MnSn2O5 (Cmcm)

The starting structure is that of FeTi2O5 (Cmcm), with Fe replaced by Mn, and Ti replaced by Sn.

Method
VASP relaxed the atoms and the lattice in PBE+U, with PBE PAW potentials (O, Mn_pv, Sn_d), a 520 eV cutoff, Gaussian smearing of 0.05 eV, U = 3.9 eV on Mn d and 6×6×2 k-points along the computed cell's own vectors. r2SCAN was run once at that geometry, with no U, from the same starting spins. The spins are collinear and spin–orbit coupling is left out, so no moment has an orbital part. An atom's moment is the part within a sphere round it, so the atoms' moments needn't add up to the cell's. In a test, such moments on V to Ni lay typically 0.2 to 0.4 μB from measured ordered moments. In a test, a search of spin orders like the one below ended with antiparallel spins for three in four known antiferromagnets, and with parallel ones for seven in eight ferromagnets.

Computing times, on virtual CPUs of a shared Intel Xeon server
Method | k-points | Work | Runs | Total CPU time
PBE+U (VASP) | 6×6×2 | 1 cell of 16 atoms, relaxed | 5 | 96 min
r2SCAN (VASP) | 6×6×2 | 1 cell of 16 atoms, fixed geometry | 1 | 43 min
A total includes any relaxation, mostly from another method's geometry, and further runs for band edges, spin states, other properties or references, whose cells and meshes can differ.

The PBE+U formation energy is against the pure elements, each relaxed by the same method but with no U on Mn. It includes the fitted corrections of Wang et al. (2021) that the Materials Project uses: −0.687 eV for each O and −1.668 eV for each Mn. In a test on known compounds, such values lay typically 0.05 eV per atom from measured enthalpies, and over 0.18 in one case of ten. It doesn't show whether the crystal is stable against other compounds.

Structure
The crystal is orthorhombic (Cmcm). Its 16-atom cell in extended XYZ format, in Å:
16
Lattice="2.0013 -5.3235 0 2.0013 5.3235 0 0 0 10.5606" pbc="T T T"
O 2.001 2.075 9.937
O 2.001 -2.075 0.624
O 2.001 -2.075 4.656
O 2.001 2.075 5.904
O 2.001 4.792 9.371
O 2.001 -4.792 1.189
O 2.001 -3.031 7.92
O 2.001 3.031 2.64
O 2.001 -4.792 4.091
O 2.001 4.792 6.47
Mn 2.001 -3.324 2.64
Mn 2.001 3.324 7.92
Sn 2.001 3.891 4.592
Sn 2.001 -3.891 5.969
Sn 2.001 -3.891 9.872
Sn 2.001 3.891 0.689

Spin moments in μB, in the same order of atoms:
PBE+U: −0.01 0.01 0.01 −0.01 −0.01 0.01 −0.03 0.03 0.01 −0.01 4.61 −4.61 0.01 −0.01 −0.01 0.01
r2SCAN: −0.02 0.02 0.02 −0.02 −0.02 0.02 −0.05 0.05 0.02 −0.02 4.52 −4.52 0.01 −0.01 −0.01 0.01

Results
Property | Method and value
Net spin moment of the 16-atom cell | PBE+U gives 0.00 μB, r2SCAN gives 0.00 μB
Formation energy | PBE+U gives −2.050 eV/atom
Volume | PBE+U gives 14.06 Å³ per atom

In PBE+U the state given has antiparallel spins that cancel, and a gap at the computed k-points. Its spins started with sizes of 5 μB on Mn. The crystal was first relaxed from a start with parallel spins, and one other pattern of signs was then tried at that geometry. That lay 1 meV per atom of Mn below the first state, so it was relaxed in its turn and is the one given. The first had parallel spins, with a net moment of 9.97 μB for this cell. So small a difference leaves the true order open. The relaxation kept the symmetry of the atoms and their starting spins. Any distortions of under 0.02 Å were then averaged out.